Relaxed structures: Mo3VS4Se4

In Mo3VS4Se4, one Mo atom in 6 (next to 4 S and 2 Se) was replaced by Fe or W. All runs used one cell of 24 atoms, in which the atoms and the lattice relaxed.

Mo3VS4Se4 (Imm2), relaxed in r2SCAN+rVV10:
{"group": "Imm2", "cell": {"a": 3.243, "b": 25.176, "c": 5.613}, "sites": [["Mo", "2b", 0, 0.5, 0.6717], ["Mo", "4d", 0, 0.25, 0.34], ["S", "4d", 0, 0.0605, 0.3323], ["S", "4d", 0, 0.1902, 0.673], ["Se", "4d", 0, 0.3176, 0.6737], ["Se", "4d", 0, 0.4369, 0.321], ["V", "2a", 0, 0, 0.6482]]}

Mo3VS4Se4 (Imm2), relaxed in rVV10:
{"group": "Imm2", "cell": {"a": 3.289, "b": 25.239, "c": 5.691}, "sites": [["Mo", "2a", 0, 0, 0.67], ["Mo", "4d", 0, 0.25, 0.3412], ["S", "4d", 0, 0.3103, 0.6742], ["S", "4d", 0, 0.439, 0.3311], ["Se", "4d", 0, 0.0642, 0.3197], ["Se", "4d", 0, 0.1812, 0.675], ["V", "2b", 0, 0.5, 0.6476]]}

Fe substituting for Mo (next to 4 S and 2 Se) in Mo3VS4Se4 (Imm2), 1 in 6, relaxed in r2SCAN+rVV10:
24
Lattice="3.2159 0 -5.5669 3.2159 0 5.5669 -1.6079 -12.7106 -2.7835" pbc="T T T"
Se 1.608 -11.081 -6.576
Se 1.61 -8.069 -4.575
S 1.606 -4.838 -4.587
S -0.061 -11.244 -3.767
S 3.277 -11.244 -3.767
Se 3.215 -1.629 -3.793
Mo 3.216 -6.35 -3.654
Mo 3.215 0 -1.873
S 0.003 -7.875 -1.802
S 3.214 -7.872 -1.804
Se -0.001 -4.647 -1.795
Se 3.218 -4.642 -1.791
Se 1.608 -11.17 -0.953
S 1.546 -1.467 -0.984
S 4.884 -1.467 -0.984
Mo 1.608 -6.355 -0.871
Mo 4.824 -6.36 -0.871
V 1.6 0 0.806
V 4.831 0 0.806
Se 1.607 -8.063 0.989
S 1.611 -4.836 0.981
Se 3.215 -1.541 1.83
Mo 3.216 -6.355 1.913
Fe 3.215 0 3.721

Fe substituting for Mo (next to 4 S and 2 Se) in Mo3VS4Se4 (Imm2), 1 in 6, relaxed in rVV10:
24
Lattice="3.2634 0 -5.6448 3.2634 0 5.6448 -1.6317 -12.7169 -2.8224" pbc="T T T"
Se 1.631 -11.057 -6.681
Se 1.633 -8.105 -4.625
S 1.629 -4.824 -4.64
Se 3.263 -1.66 -3.858
S -0.058 -11.229 -3.831
S 3.321 -11.229 -3.831
Mo 3.264 -6.352 -3.694
Mo 3.263 0 -1.913
S 0.003 -7.896 -1.816
S 3.261 -7.893 -1.818
Se -0.001 -4.618 -1.807
Se 3.265 -4.612 -1.803
Se 1.632 -11.145 -0.982
S 1.573 -1.488 -1.008
S 4.953 -1.488 -1.008
Mo 1.632 -6.359 -0.871
Mo 4.895 -6.365 -0.871
V 1.62 0 0.805
V 4.906 0 0.805
Se 1.63 -8.099 1.015
S 1.635 -4.821 1.006
Se 3.263 -1.572 1.841
Mo 3.264 -6.358 1.952
Fe 3.263 0 3.766

W substituting for Mo (next to 4 S and 2 Se) in Mo3VS4Se4 (Imm2), 1 in 6, relaxed in r2SCAN+rVV10:
24
Lattice="3.2415 0 -5.6117 3.2415 0 5.6117 -1.6207 -12.6064 -2.8058" pbc="T T T"
Se 1.621 -11.007 -6.613
Se 1.621 -8.006 -4.639
S 1.621 -4.797 -4.644
Se 3.242 -1.6 -3.807
S -0.003 -11.084 -3.747
S 3.244 -11.084 -3.747
Mo 3.241 -6.303 -3.706
Mo 3.242 0 -1.852
S 0 -7.809 -1.838
S 3.241 -7.809 -1.838
Se 0 -4.6 -1.833
Se 3.241 -4.601 -1.833
Se 1.621 -11.022 -0.999
Mo 1.621 -6.303 -0.9
Mo 4.862 -6.303 -0.9
S 1.618 -1.523 -0.941
S 4.865 -1.523 -0.941
V 1.604 0 0.837
V 4.879 0 0.837
Se 1.621 -8.006 0.973
S 1.621 -4.797 0.968
Se 3.242 -1.585 1.807
Mo 3.241 -6.303 1.906
W 3.241 0 3.78

W substituting for Mo (next to 4 S and 2 Se) in Mo3VS4Se4 (Imm2), 1 in 6, relaxed in rVV10:
24
Lattice="3.2876 0 -5.6899 3.2875 0 5.6899 -1.6438 -12.6372 -2.8449" pbc="T T T"
Se 1.648 -11.007 -6.713
Se 1.64 -8.053 -4.696
S 1.64 -4.795 -4.702
Se 3.292 -1.631 -3.868
S 0.001 -11.097 -3.806
S 3.294 -11.097 -3.806
Mo 3.284 -6.318 -3.75
S -0.004 -7.843 -1.857
S 3.283 -7.843 -1.857
Se -0.004 -4.584 -1.851
Se 3.284 -4.584 -1.851
Mo 3.291 0 -1.887
Se 1.648 -11.019 -1.021
S 1.644 -1.54 -0.961
S 4.938 -1.54 -0.961
Mo 1.64 -6.319 -0.905
Mo 4.928 -6.319 -0.906
V 1.634 0 0.847
V 4.949 0 0.847
Se 1.64 -8.053 0.994
S 1.64 -4.795 0.988
Se 3.292 -1.619 1.823
Mo 3.284 -6.318 1.939
W 3.291 0 3.819
